Relaxed structures: Cu2ZnSiTe4

In Cu2ZnSiTe4, one Cu atom in 10 was replaced by Zr, Hf or Ta. All runs used one cell of 40 atoms, in which the atoms and the lattice relaxed.

Cu2ZnSiTe4 (I-42m), relaxed in SCAN0 (VASP):
{"group": "I-42m", "cell": {"a": 5.915, "c": 11.9}, "sites": [["Cu", "4d", 0, 0.5, 0.25], ["Si", "2b", 0, 0, 0.5], ["Te", "8i", 0.2406, 0.2406, 0.6284], ["Zn", "2a", 0, 0, 0]]}

Zr substituting for Cu in Cu2ZnSiTe4 (I-42m), 1 in 10, spin-polarized, relaxed in r2SCAN (our DFT code):
{"group": "I-4", "cell": {"a": 13.438, "c": 12.12}, "sites": [["Cu", "2b", 0, 0, 0.5], ["Cu", "8g", 0.0986, 0.6968, 0.499], ["Cu", "8g", 0.1002, 0.701, 0.9916], ["Si", "2d", 0, 0.5, 0.75], ["Si", "8g", 0.1031, 0.2041, 0.2579], ["Te", "8g", 0.0494, 0.3539, 0.8766], ["Te", "8g", 0.0526, 0.8403, 0.1307], ["Te", "8g", 0.0542, 0.3512, 0.3843], ["Te", "8g", 0.0554, 0.85, 0.616], ["Te", "8g", 0.2439, 0.2507, 0.1206], ["Zn", "2c", 0, 0.5, 0.25], ["Zn", "8g", 0.097, 0.206, 0.7408], ["Zr", "2a", 0, 0, 0]]}

Zr substituting for Cu in Cu2ZnSiTe4 (I-42m), 1 in 10, spin-polarized, relaxed in PBEsol (our DFT code):
{"group": "I-4", "cell": {"a": 13.332, "c": 12.009}, "sites": [["Cu", "2b", 0, 0, 0.5], ["Cu", "8g", 0.0979, 0.6963, 0.499], ["Cu", "8g", 0.1001, 0.7023, 0.9909], ["Si", "2d", 0, 0.5, 0.75], ["Si", "8g", 0.1031, 0.2043, 0.2582], ["Te", "8g", 0.0498, 0.3529, 0.8776], ["Te", "8g", 0.0532, 0.84, 0.1304], ["Te", "8g", 0.0547, 0.8497, 0.6144], ["Te", "8g", 0.0549, 0.3525, 0.386], ["Te", "8g", 0.2441, 0.2515, 0.1192], ["Zn", "2c", 0, 0.5, 0.25], ["Zn", "8g", 0.097, 0.2059, 0.7404], ["Zr", "2a", 0, 0, 0]]}

Hf substituting for Cu in Cu2ZnSiTe4 (I-42m), 1 in 10, relaxed in r2SCAN (our DFT code):
{"group": "I-4", "cell": {"a": 13.442, "c": 12.115}, "sites": [["Cu", "2b", 0, 0, 0.5], ["Cu", "8g", 0.0979, 0.6966, 0.4988], ["Cu", "8g", 0.1012, 0.7009, 0.9903], ["Hf", "2a", 0, 0, 0], ["Si", "2d", 0, 0.5, 0.75], ["Si", "8g", 0.1032, 0.2039, 0.2576], ["Te", "8g", 0.0493, 0.3542, 0.8768], ["Te", "8g", 0.0531, 0.8417, 0.1278], ["Te", "8g", 0.0548, 0.3514, 0.384], ["Te", "8g", 0.0552, 0.8499, 0.616], ["Te", "8g", 0.2444, 0.2519, 0.1214], ["Zn", "2c", 0, 0.5, 0.25], ["Zn", "8g", 0.0962, 0.2061, 0.7414]]}

Hf substituting for Cu in Cu2ZnSiTe4 (I-42m), 1 in 10, relaxed in PBEsol (our DFT code):
{"group": "I-4", "cell": {"a": 13.336, "c": 12.005}, "sites": [["Cu", "2b", 0, 0, 0.5], ["Cu", "8g", 0.0974, 0.696, 0.4989], ["Cu", "8g", 0.1009, 0.7021, 0.9897], ["Hf", "2a", 0, 0, 0], ["Si", "2d", 0, 0.5, 0.75], ["Si", "8g", 0.1031, 0.204, 0.258], ["Te", "8g", 0.0496, 0.3531, 0.8777], ["Te", "8g", 0.0537, 0.8412, 0.1279], ["Te", "8g", 0.0545, 0.8496, 0.6143], ["Te", "8g", 0.0553, 0.3526, 0.3857], ["Te", "8g", 0.2445, 0.2525, 0.1199], ["Zn", "2c", 0, 0.5, 0.25], ["Zn", "8g", 0.0964, 0.2059, 0.7409]]}

Hf substituting for Cu in Cu2ZnSiTe4 (I-42m), 1 in 10, relaxed in HSE06 (our DFT code):
{"group": "I-4", "cell": {"a": 13.479, "c": 12.169}, "sites": [["Cu", "2b", 0, 0, 0.5], ["Cu", "8g", 0.0977, 0.6965, 0.4983], ["Cu", "8g", 0.1014, 0.7011, 0.9901], ["Hf", "2a", 0, 0, 0], ["Si", "2d", 0, 0.5, 0.75], ["Si", "8g", 0.1031, 0.2033, 0.2573], ["Te", "8g", 0.0486, 0.3559, 0.8755], ["Te", "8g", 0.0514, 0.8423, 0.1289], ["Te", "8g", 0.0555, 0.3499, 0.3821], ["Te", "8g", 0.0566, 0.8502, 0.6174], ["Te", "8g", 0.2428, 0.2513, 0.1231], ["Zn", "2c", 0, 0.5, 0.25], ["Zn", "8g", 0.096, 0.2069, 0.7414]]}

Ta substituting for Cu in Cu2ZnSiTe4 (I-42m), 1 in 10, spin-polarized, relaxed in r2SCAN (our DFT code):
{"group": "I-4", "cell": {"a": 13.448, "c": 12.024}, "sites": [["Cu", "2b", 0, 0, 0.5], ["Cu", "8g", 0.0987, 0.6982, 0.4993], ["Cu", "8g", 0.1018, 0.6992, 0.9914], ["Si", "2d", 0, 0.5, 0.75], ["Si", "8g", 0.1022, 0.2032, 0.2552], ["Ta", "2a", 0, 0, 0], ["Te", "8g", 0.0492, 0.3548, 0.8781], ["Te", "8g", 0.0517, 0.8433, 0.1224], ["Te", "8g", 0.0534, 0.3497, 0.3828], ["Te", "8g", 0.0552, 0.8508, 0.6178], ["Te", "8g", 0.2456, 0.2516, 0.1221], ["Zn", "2c", 0, 0.5, 0.25], ["Zn", "8g", 0.0961, 0.2043, 0.7451]]}

Ta substituting for Cu in Cu2ZnSiTe4 (I-42m), 1 in 10, spin-polarized, relaxed in PBEsol (our DFT code):
{"group": "I-4", "cell": {"a": 13.343, "c": 11.923}, "sites": [["Cu", "2b", 0, 0, 0.5], ["Cu", "8g", 0.098, 0.6975, 0.499], ["Cu", "8g", 0.1018, 0.7005, 0.9903], ["Si", "2d", 0, 0.5, 0.75], ["Si", "8g", 0.1016, 0.2032, 0.2559], ["Ta", "2a", 0, 0, 0], ["Te", "8g", 0.0496, 0.3541, 0.879], ["Te", "8g", 0.0532, 0.8441, 0.122], ["Te", "8g", 0.0544, 0.3515, 0.3846], ["Te", "8g", 0.0545, 0.8503, 0.6159], ["Te", "8g", 0.2453, 0.2525, 0.1211], ["Zn", "2c", 0, 0.5, 0.25], ["Zn", "8g", 0.0959, 0.2048, 0.7441]]}
